Crystal record: CaMnSO2 (P4/mmm)

This crystal was derived from SrFeSO2 (P4/mmm; itself made from SrFeO3 by substitution) by replacing Fe by Mn, then replacing Sr by Ca.

We optimised the atoms and lattice with plane-wave LDA in VASP, keeping the symmetry. For comparison we relaxed it with the machine-learned potential PET-OMat-S.

Computing times, on virtual CPUs of a shared server
Method | k-points | One run
LDA (VASP) | 6×6×6 | 3.6 min on 1 CPU
PET-OMat-S | n/a | under 1 s on 1 CPU
One run is the wall time to compute the 10-atom cell from scratch, at fixed geometry with those k-points, plus any analysis of its bands, orbitals and charges, which differs between methods.

A machine-learned potential finds that this structure, once disturbed, distorts and gains at least 184 meV per atom. The density of states is a broadened average over interpolated bands, and can be 20% or more from the value at the Fermi level itself. The formation energy's elemental references include antiferromagnetic fcc Mn and the S8 molecule. Bulk CaMnSO2 was computed with one antiparallel order, which can lower its symmetry. At its relaxed geometry under LDA, the parallel order ends about 240 meV per magnetic atom higher, and no other order was tried.

The crystal is tetragonal (P4/mmm). Its 10-atom cell in JSON:
{"lattice_angstrom": [[-3.7035, -3.7035, 0.0], [-3.7035, 3.7035, 0.0], [-3.7035, 0.0, -4.6345]], "species": ["O", "O", "O", "O", "S", "S", "Mn", "Mn", "Ca", "Ca"], "fractional": [[0.0, 0.0, 0.5], [0.0, 0.5, 0.5], [0.5, 0.5, 0.5], [0.5, 0.0, 0.5], [0.5, 0.0, 0.0], [0.0, 0.5, 0.0], [0.75, 0.25, 0.5], [0.25, 0.75, 0.5], [0.0, 0.0, 0.0], [0.5, 0.5, 0.0]]}

Property | LDA | PET-OMat-S
Formation energy (eV/atom) | −1.909 | n/a
Volume per atom (Å³) | 12.71 | 14.63
Bulk modulus (GPa) | n/a | 86
Density of states within 0.4 eV of E_F (states/eV per atom) | 0.31 | n/a

It has no band gap in LDA, and the states at the Fermi level are mainly Mn d and O p.

At 0 K, PET-OMat-S finds it unstable, with imaginary vibration at the zone centre (down to 198i cm⁻¹).